Fe2Ru3CoAl6 (Amm2)

This crystal was modelled from Fe5CoAl6 (Cmmm) by replacing 60% of the Fe by Ru in an ordered pattern.

Structure relaxed by r2SCAN in our DFT code. Relaxed separately: PBEsol (our DFT code) and the machine-learned potential PET-OMat-S.

Computing times, on virtual CPUs of a shared AMD EPYC server
Method | k-points | One run
r2SCAN (our DFT code) | 9×9×6 | 4 min on 2 CPUs
r2SCAN (VASP) | 9×9×6 | not given
PBEsol (our DFT code) | 9×9×6 | 3.6 min on 1 CPU
r2SCAN+rVV10 (our DFT code) | 9×9×6 | 2.2 min on 2 CPUs
MS-PBEl (VASP) | 9×9×6 | not given
PET-OMat-S | n/a | under 1 s on 1 CPU
PBEsol+DMFT (w2dynamics) | 8×6×8 | not given
One run is the wall time to compute the 12-atom cell from scratch, at fixed geometry with those k-points, plus any analysis of its bands, orbitals and charges, which differs between methods. DMFT's k-points and times are for primitive cells, which can have fewer atoms, and one run covers its bands and all the iterations of its loop.

r2SCAN tends to overstate a metal's moments. Bulk Fe2Ru3CoAl6 was computed with parallel spins. At its relaxed geometry under PBEsol, one antiparallel start ends within 15 meV per magnetic atom, so the true order is left open. That test may not hold for r2SCAN, which finds much larger moments.

Formation energy (eV/atom): r2SCAN gives −0.533, PBEsol gives −0.533, PET-OMat-S gives −0.527
Spin moment per atom (μB): r2SCAN gives 0.30, PBEsol gives 0.21
Volume per atom (Å³): r2SCAN gives 12.69, PBEsol gives 12.42, PET-OMat-S gives 12.80
Bulk modulus (GPa): PET-OMat-S gives 181

It has no band gap in r2SCAN, and the states at the Fermi level are mainly Fe d and Ru d. The hybrid HSEsol in our DFT code has no result, as its electronic state failed the program's own checks. The hybrid HSE06 in our DFT code has no result, as its electronic state failed the program's own checks. Dynamical mean-field theory (PBEsol+DMFT in w2dynamics; U = 7.3 eV and J = 0.88 eV on Co d; U = 6.6 eV and J = 0.82 eV on Fe d; U = 4.7 eV and J = 0.62 eV on Ru d) describes the paramagnet at 600 K. Such results depend on U and J. The paramagnet is a metal whose quasiparticles are damped, so its mass enhancement is rough. It has a mass enhancement of 2.3 and unscreened d moments of up to 1.7 μB.

At 0 K, PET-OMat-S finds no imaginary vibration at the zone centre. Its r2SCAN energy of mixing from Fe5CoAl6 and Ru5CoAl6 in the Cmmm structure is −27 meV/atom.

The crystal is orthorhombic, Amm2 (No. 38), with a = 5.878 Å, b = 4.152 Å, c = 12.480 Å. Its sites are Al 4c (0.260, 0, 0.4958), 4c (0.259, 0, 0.1652), 4c (0.255, 0, 0.8395); Ru 2a (0, 0, 0.0045), 2a (0, 0, 0.3285), 2b (1/2, 0, 0.6678); Fe 2a (0, 0, 0.6668), 2b (1/2, 0, 0.3318); Co 2b (1/2, 0, 0.9995).